Relaxed structures: Au3Sn4

Films of Au3Sn4 with (100) faces were cut to different thicknesses. Each has the bulk's composition, and bare surfaces. Indices refer to the conventional cell of the ordered crystal (C2/m). The in-plane lattice was held at the bulk's, and all atoms relaxed.

The (100) surface of Au3Sn4 (C2/m), 3.8 Å film, relaxed in PBEsol:
7
Lattice="4.5287 0 0 0 9.6538 0 0 0 16.0473" pbc="T T F"
Sn 2.264 3.33 6.421
Au 2.264 5.808 7.44
Sn 0 0.57 7.596
Au 2.264 8.587 8.024
Sn 0 6.951 8.451
Au 2.264 1.712 8.607
Sn 2.264 4.191 9.627

The (100) surface of Au3Sn4 (C2/m), 7.5 Å film, relaxed in PBEsol:
14
Lattice="4.5287 0 0 0 9.6538 0 0 0 19.8167" pbc="T T F"
Sn 2.264 3.26 6.558
Sn 0 0.679 7.23
Au 2.264 5.878 7.421
Au 2.264 8.544 8.195
Au 2.264 1.56 8.836
Sn 0 6.999 8.756
Sn 2.264 4.278 9.565
Sn 0 2.176 10.252
Au 0 4.893 10.98
Sn 2.264 9.109 11.061
Au 0 7.563 11.622
Au 0 0.575 12.395
Sn 2.264 5.775 12.587
Sn 0 3.193 13.259

The (100) surface of Au3Sn4 (C2/m), 7.5 Å film, relaxed in r2SCAN:
14
Lattice="4.549 0 0 0 9.746 0 0 0 19.8167" pbc="T T F"
Sn 2.274 3.496 6.508
Sn 0 0.82 7.17
Au 2.274 6.039 7.517
Au 2.274 8.755 8.26
Au 2.274 1.718 8.707
Sn 0 7.211 8.682
Sn 2.274 4.348 9.613
Sn 0 2.167 10.204
Au 0 4.797 11.11
Sn 2.274 9.05 11.134
Au 0 7.506 11.557
Au 0 0.477 12.299
Sn 2.274 5.695 12.647
Sn 0 3.02 13.309

The (100) surface of Au3Sn4 (C2/m), 11.3 Å film, relaxed in PBEsol:
21
Lattice="4.5287 0 0 0 9.6538 0 0 0 23.586" pbc="T T F"
Sn 2.264 3.239 6.54
Sn 0 0.559 7.217
Au 2.264 5.789 7.526
Au 2.264 8.48 8.145
Au 2.264 1.515 8.751
Sn 0 6.921 8.836
Sn 2.264 4.128 9.622
Sn 0 1.968 10.291
Au 0 4.862 10.949
Sn 2.264 9.083 10.939
Au 0 7.52 11.793
Au 0 0.525 12.637
Sn 2.264 5.957 12.647
Sn 0 3.419 13.295
Sn 2.264 1.259 13.964
Sn 0 8.12 14.75
Au 2.264 3.872 14.835
Au 2.264 6.561 15.441
Au 2.264 9.252 16.06
Sn 0 4.828 16.369
Sn 2.264 2.148 17.046

The (100) surface of Au3Sn4 (C2/m), 11.3 Å film, relaxed in r2SCAN:
21
Lattice="4.549 0 0 0 9.746 0 0 0 23.586" pbc="T T F"
Sn 2.274 3.273 6.496
Sn 0 0.557 7.173
Au 2.274 5.808 7.544
Au 2.274 8.529 8.17
Au 2.274 1.514 8.69
Sn 0 6.968 8.84
Sn 2.274 4.116 9.62
Sn 0 1.959 10.257
Au 0 4.882 10.943
Sn 2.274 9.174 10.957
Au 0 7.592 11.793
Au 0 0.557 12.643
Sn 2.274 6.01 12.629
Sn 0 3.479 13.329
Sn 2.274 1.322 13.966
Sn 0 8.217 14.746
Au 2.274 3.925 14.896
Au 2.274 6.656 15.416
Au 2.274 9.376 16.042
Sn 0 4.881 16.413
Sn 2.274 2.165 17.09
